Sn3MoSe2Te6 (P3m1)

Sn3MoSe2Te6 was modelled from W3MoSe2Te6 (P3m1) by replacing W by Sn.

Method
VASP relaxed the cell in r2SCAN+rVV10, with PBE PAW potentials (Se, Mo_sv, Sn_d, Te), a 450 eV cutoff, Gaussian smearing of 0.1 eV. That geometry also served for the hybrid HSE06 (VASP) and TASK (VASP). A copy was also relaxed with rev-vdW-DF2 (VASP).

Computing times, on virtual CPUs of a shared Intel Xeon server
Method | k-points | One run
r2SCAN+rVV10 (VASP) | 11×11×1 | not given
rev-vdW-DF2 (VASP) | 11×11×1 | not given
TASK (VASP) | 11×11×1 | not given
revTPSS (VASP) | 11×11×1 | not given
HSE06 (VASP) | 10×10×1 | not given
HSE12 (VASP) | 6×6×1 | not given
PBEsol+DMFT (w2dynamics) | 10×10×2 | 11 min on 8 CPUs
One run is the wall time to compute the 12-atom cell from scratch, at fixed geometry with those k-points, plus any analysis of its bands, orbitals and charges, which differs between methods. HSE06 (VASP) takes its exact exchange from every second k-point along each axis. DMFT's k-points and times are for primitive cells, which can have fewer atoms, and one run covers its bands and all the iterations of its loop.

A machine-learned potential finds that this structure, once disturbed, distorts and gains at least 111 meV per atom. HSE06 tends to make a metal's bands too wide and its moments too large, so a GGA is often nearer to measurement. TASK is a meta-GGA for band gaps, whose exchange depends strongly on the kinetic energy density, with LDA correlation. The density of states is a broadened average over interpolated bands, and can be 20% or more from the value at the Fermi level itself.

Structure
data_Sn3MoSe2Te6
_symmetry_space_group_name_H-M 'P3m1'
_symmetry_Int_Tables_number 156
_cell_length_a 3.88
_cell_length_b 3.88
_cell_length_c 26.031
_cell_angle_alpha 90
_cell_angle_beta 90
_cell_angle_gamma 120
loop_
_atom_site_label
_atom_site_fract_x
_atom_site_fract_y
_atom_site_fract_z
Se1 0.3333 0.6667 0.436
Se2 0.3333 0.6667 0.5677
Mo1 0.3333 0.6667 0.2577
Te1 0 0 0.1932
Te2 0 0 0.3224
Te3 0 0 0.6706
Te4 0 0 0.8275
Te5 0.3333 0.6667 0.0687
Te6 0.3333 0.6667 0.9105
Sn1 0 0 0.9985
Sn2 0 0 0.5009
Sn3 0.3333 0.6667 0.7409

Properties
Property | r2SCAN+rVV10 | HSE06 | rev-vdW-DF2 | TASK
Formation energy (eV/atom) | −0.054 | n/a | −0.050 | n/a
Volume per atom (Å³) | 28.28 | n/a | 27.97 | n/a
Density of states within 0.4 eV of E_F (states/eV per atom) | 0.47 | 0.35 | 0.55 | 0.41

It has no band gap in r2SCAN+rVV10. It has none in HSE06 either. Dynamical mean-field theory (PBEsol+DMFT in w2dynamics; U = 3.2 eV and J = 0.53 eV on Mo d; a static U of 3 eV on Se p and 2 eV on Te p) describes the paramagnet at 600 K. Such results depend on U and J, and some true Mott insulators stay metals. The paramagnet is a Fermi liquid. It has a mass enhancement of 1.1 and no large unscreened d moment.